Computed properties of Pt2NiCu9 (P4/mmm)

The starting structure is that of PtCu3 (Pm-3m), with 1/3 of the Pt replaced by Ni in one ordered arrangement.

How was it computed?
Structure relaxed by PBEsol in the program VASP. Relaxed separately: the machine-learned potential SevenNet-0.

Computing times, on virtual CPUs of a shared server
Method | k-points | One run
PBEsol (VASP) | 9×9×3 | not given
TPSS (Quantum ESPRESSO) | 9×9×3 | 14 min on 16 CPUs
SevenNet-0 | n/a | under 1 s on 1 CPU
One run is the wall time to compute the 12-atom cell from scratch, at fixed geometry with those k-points, plus any analysis of its bands, orbitals and charges, which differs between methods.

The density of states is a broadened average over interpolated bands, and can be 20% or more from the value at the Fermi level itself. The orbitals' densities at the program's own Fermi level add up to more than the PBEsol density of states. Two such values in three are over 10% too low, and some by half. The properties listed below are for a state with no moment on Ni. The k-mesh alone can make changes of about 3% in the density of states, so its trend here is hardly resolved.

Where are the atoms?
The crystal is tetragonal (P4/mmm). Its primitive cell in POSCAR format:
Pt2NiCu9
1.0
3.6432 0 0
0 3.6432 0
0 0 10.7949
Ni Cu Pt
1 9 2
Direct
0 0 0.5
0 0.5 0
0.5 0.5 0.8279
0.5 0 0
0 0.5 0.343
0.5 0.5 0.1721
0.5 0 0.343
0 0.5 0.657
0.5 0.5 0.5
0.5 0 0.657
0 0 0.8286
0 0 0.1714

What does the calculation predict?
Property | PBEsol | SevenNet-0
Formation energy (eV/atom) | −0.078 | −0.076
Bulk modulus (GPa) | n/a | 162
Density of states within 0.4 eV of E_F (states/eV per atom) | 0.48 | n/a

What is known of its stability?
At 0 K, SevenNet-0 finds no imaginary vibration in a supercell of 48 atoms.